Crystal record: HfNb2Rh6Zn3 (Immm)

This crystal was built from TaRh2Zn (I4/mmm) by replacing Ta by Hf, then replacing 66.7% of the Hf by Nb in an ordered pattern.

PBEsol: plane-wave DFT, gave the structure
HSE06: hybrid DFT, relaxed for itself
PET-OMat-S: machine-learned potential, relaxed for itself
r2SCAN: meta-GGA DFT, relaxed for itself

Computing times, on virtual CPUs of a shared AMD EPYC server
Method | k-points | One run
PBEsol | 8×8×8 | 93 s on 1 CPU
r2SCAN | 8×8×8 | 80 s on 2 CPUs
HSE06 | 8×8×8 | 85 s on 16 CPUs
PET-OMat-S | n/a | under 1 s on 1 CPU
One run is the wall time to compute the 12-atom cell from scratch, at fixed geometry with those k-points, plus any analysis of its bands, orbitals and charges, which differs between methods.

A machine-learned potential finds that this structure, once disturbed, distorts and gains at least 17 meV per atom. HSE06 tends to make a metal's bands too wide and its moments too large, so a GGA is often nearer to measurement. The density of states is a broadened average over interpolated bands, and can be 20% or more from the value at the Fermi level itself.

Orthorhombic, Immm (No. 71), with a = 4.386 Å, b = 6.057 Å, c = 13.156 Å
Zn 4j (0, 1/2, 0.1648), 2b (1/2, 0, 0)
Rh 8l (0, 0.253, 0.3306), 4g (0, 0.243, 0)
Nb 4i (0, 0, 0.1668)
Hf 2c (0, 0, 1/2)

At 0 K, PBEsol finds it unstable against strain.

Method | Formation energy (eV/atom) | Volume per atom (Å³) | Density of states within 0.4 eV of E_F (states/eV per atom)
PBEsol | −0.593 | 14.56 | 0.61
HSE06 | −0.802 | 14.73 | 0.43
PET-OMat-S | −0.588 | 15.21 | n/a
r2SCAN | −0.666 | 14.79 | 0.57

It has no band gap in PBEsol, and the states at the Fermi level are mainly Rh d and Nb d. It has none in HSE06 either.